Relaxed structures: HfAs

In HfAs, one Hf atom in 14 (site 2 of 2) was replaced by Zr or Ta. All runs used one cell of 28 atoms, in which the atoms and the lattice relaxed.

HfAs (R3m), relaxed in r2SCAN (our DFT code):
{"group": "R3m", "cell": {"a": 3.732, "c": 19.675}, "sites": [["As", "3a", 0, 0, 0.4198], ["As", "3a", 0, 0, 0.5889], ["Hf", "3a", 0, 0, 0.1754], ["Hf", "3a", 0, 0, 0.9998]]}

HfAs (R3m), relaxed in PBEsol (our DFT code):
{"group": "R3m", "cell": {"a": 3.697, "c": 19.573}, "sites": [["As", "3a", 0, 0, 0.4115], ["As", "3a", 0, 0, 0.5799], ["Hf", "3a", 0, 0, 0.0003], ["Hf", "3a", 0, 0, 0.8244]]}

HfAs (R3m), relaxed in SOGGA (VASP):
{"group": "R3m", "cell": {"a": 3.681, "c": 19.546}, "sites": [["As", "3a", 0, 0, 0.4201], ["As", "3a", 0, 0, 0.5884], ["Hf", "3a", 0, 0, 0.1756], ["Hf", "3a", 0, 0, 0.9997]]}

HfAs (R3m), relaxed in HSE06 (our DFT code):
{"group": "R3m", "cell": {"a": 3.729, "c": 19.664}, "sites": [["As", "3a", 0, 0, 0.42], ["As", "3a", 0, 0, 0.5887], ["Hf", "3a", 0, 0, 0.1756], ["Hf", "3a", 0, 0, 0.9995]]}

Zr substituting for Hf (site 2 of 2) in HfAs (R3m), 1 in 14, relaxed in r2SCAN (our DFT code):
{"group": "R3", "cell": {"a": 9.887, "c": 19.678}, "sites": [["As", "3a", 0, 0, 0.1339], ["As", "3a", 0, 0, 0.303], ["As", "9b", 0.0477, 0.2392, 0.8003], ["As", "9b", 0.048, 0.2396, 0.9702], ["As", "9b", 0.1427, 0.7141, 0.3031], ["As", "9b", 0.1428, 0.7144, 0.1341], ["Hf", "3a", 0, 0, 0.7141], ["Hf", "9b", 0.0473, 0.2382, 0.5564], ["Hf", "9b", 0.0483, 0.2377, 0.3809], ["Hf", "9b", 0.1431, 0.7145, 0.8896], ["Hf", "9b", 0.1431, 0.7144, 0.7139], ["Zr", "3a", 0, 0, 0.89]]}

Zr substituting for Hf (site 2 of 2) in HfAs (R3m), 1 in 14, relaxed in PBEsol (our DFT code):
{"group": "R3", "cell": {"a": 9.792, "c": 19.569}, "sites": [["As", "3a", 0, 0, 0.6974], ["As", "3a", 0, 0, 0.8658], ["As", "9b", 0.0474, 0.8094, 0.3639], ["As", "9b", 0.0478, 0.8095, 0.5322], ["As", "9b", 0.1419, 0.4273, 0.6969], ["As", "9b", 0.142, 0.4277, 0.866], ["Hf", "3a", 0, 0, 0.286], ["Hf", "9b", 0.0477, 0.8097, 0.9529], ["Hf", "9b", 0.0478, 0.8097, 0.7769], ["Hf", "9b", 0.1425, 0.4284, 0.1102], ["Hf", "9b", 0.1438, 0.4289, 0.2859], ["Zr", "3a", 0, 0, 0.1098]]}

Zr substituting for Hf (site 2 of 2) in HfAs (R3m), 1 in 14, relaxed in SOGGA (VASP):
{"group": "R3", "cell": {"a": 9.751, "c": 19.546}, "sites": [["As", "3a", 0, 0, 0.1343], ["As", "3a", 0, 0, 0.3025], ["As", "9b", 0.0477, 0.239, 0.8008], ["As", "9b", 0.048, 0.2395, 0.9697], ["As", "9b", 0.1427, 0.7141, 0.3027], ["As", "9b", 0.1429, 0.7145, 0.1345], ["Hf", "3a", 0, 0, 0.714], ["Hf", "9b", 0.0475, 0.2383, 0.5565], ["Hf", "9b", 0.0483, 0.2377, 0.3807], ["Hf", "9b", 0.143, 0.7145, 0.8898], ["Hf", "9b", 0.143, 0.7143, 0.7138], ["Zr", "3a", 0, 0, 0.8902]]}

Zr substituting for Hf (site 2 of 2) in HfAs (R3m), 1 in 14, relaxed in HSE06 (our DFT code):
{"group": "R3", "cell": {"a": 9.876, "c": 19.659}, "sites": [["As", "3a", 0, 0, 0.1516], ["As", "3a", 0, 0, 0.9828], ["As", "9b", 0.0474, 0.8094, 0.6494], ["As", "9b", 0.0477, 0.8095, 0.8181], ["As", "9b", 0.1422, 0.4278, 0.1517], ["As", "9b", 0.1422, 0.4276, 0.9825], ["Hf", "3a", 0, 0, 0.5718], ["Hf", "9b", 0.0478, 0.8097, 0.2387], ["Hf", "9b", 0.0478, 0.8097, 0.0625], ["Hf", "9b", 0.1424, 0.4284, 0.3958], ["Hf", "9b", 0.1435, 0.4288, 0.5718], ["Zr", "3a", 0, 0, 0.3955]]}

Ta substituting for Hf (site 2 of 2) in HfAs (R3m), 1 in 14, relaxed in r2SCAN (our DFT code):
{"group": "R3", "cell": {"a": 9.841, "c": 19.646}, "sites": [["As", "3a", 0, 0, 0.1516], ["As", "3a", 0, 0, 0.982], ["As", "9b", 0.0472, 0.8099, 0.8187], ["As", "9b", 0.0475, 0.8101, 0.6494], ["As", "9b", 0.1449, 0.4308, 0.1502], ["As", "9b", 0.1463, 0.4324, 0.984], ["Hf", "3a", 0, 0, 0.5703], ["Hf", "9b", 0.0473, 0.8089, 0.0628], ["Hf", "9b", 0.048, 0.809, 0.2379], ["Hf", "9b", 0.1409, 0.4273, 0.5717], ["Hf", "9b", 0.1426, 0.4281, 0.3963], ["Ta", "3a", 0, 0, 0.3966]]}

Ta substituting for Hf (site 2 of 2) in HfAs (R3m), 1 in 14, relaxed in PBEsol (our DFT code):
{"group": "R3", "cell": {"a": 9.744, "c": 19.559}, "sites": [["As", "3a", 0, 0, 0.6966], ["As", "3a", 0, 0, 0.8656], ["As", "9b", 0.0471, 0.8099, 0.5327], ["As", "9b", 0.0476, 0.8101, 0.364], ["As", "9b", 0.1451, 0.4311, 0.8642], ["As", "9b", 0.1462, 0.4323, 0.6986], ["Hf", "3a", 0, 0, 0.2851], ["Hf", "9b", 0.0471, 0.8088, 0.7769], ["Hf", "9b", 0.048, 0.809, 0.9522], ["Hf", "9b", 0.1405, 0.4271, 0.2861], ["Hf", "9b", 0.1428, 0.4281, 0.1104], ["Ta", "3a", 0, 0, 0.1107]]}

Ta substituting for Hf (site 2 of 2) in HfAs (R3m), 1 in 14, relaxed in SOGGA (VASP):
{"group": "R3", "cell": {"a": 9.7, "c": 19.551}, "sites": [["As", "3a", 0, 0, 0.1346], ["As", "3a", 0, 0, 0.3033], ["As", "9b", 0.0473, 0.2344, 0.968], ["As", "9b", 0.0475, 0.2357, 0.8025], ["As", "9b", 0.1432, 0.7138, 0.1341], ["As", "9b", 0.1434, 0.7143, 0.3026], ["Hf", "3a", 0, 0, 0.715], ["Hf", "9b", 0.0467, 0.2395, 0.3806], ["Hf", "9b", 0.048, 0.2385, 0.5563], ["Hf", "9b", 0.142, 0.7137, 0.8898], ["Hf", "9b", 0.1423, 0.7147, 0.7145], ["Ta", "3a", 0, 0, 0.8892]]}

Ta substituting for Hf (site 2 of 2) in HfAs (R3m), 1 in 14, relaxed in HSE06 (our DFT code):
{"group": "R3", "cell": {"a": 9.824, "c": 19.656}, "sites": [["As", "3a", 0, 0, 0.1343], ["As", "3a", 0, 0, 0.3036], ["As", "9b", 0.0472, 0.234, 0.9681], ["As", "9b", 0.0474, 0.2355, 0.8025], ["As", "9b", 0.1432, 0.7138, 0.1338], ["As", "9b", 0.1435, 0.7141, 0.3028], ["Hf", "3a", 0, 0, 0.7153], ["Hf", "9b", 0.0468, 0.2396, 0.3805], ["Hf", "9b", 0.0478, 0.2386, 0.5563], ["Hf", "9b", 0.1422, 0.7139, 0.8898], ["Hf", "9b", 0.1423, 0.7147, 0.7144], ["Ta", "3a", 0, 0, 0.8893]]}
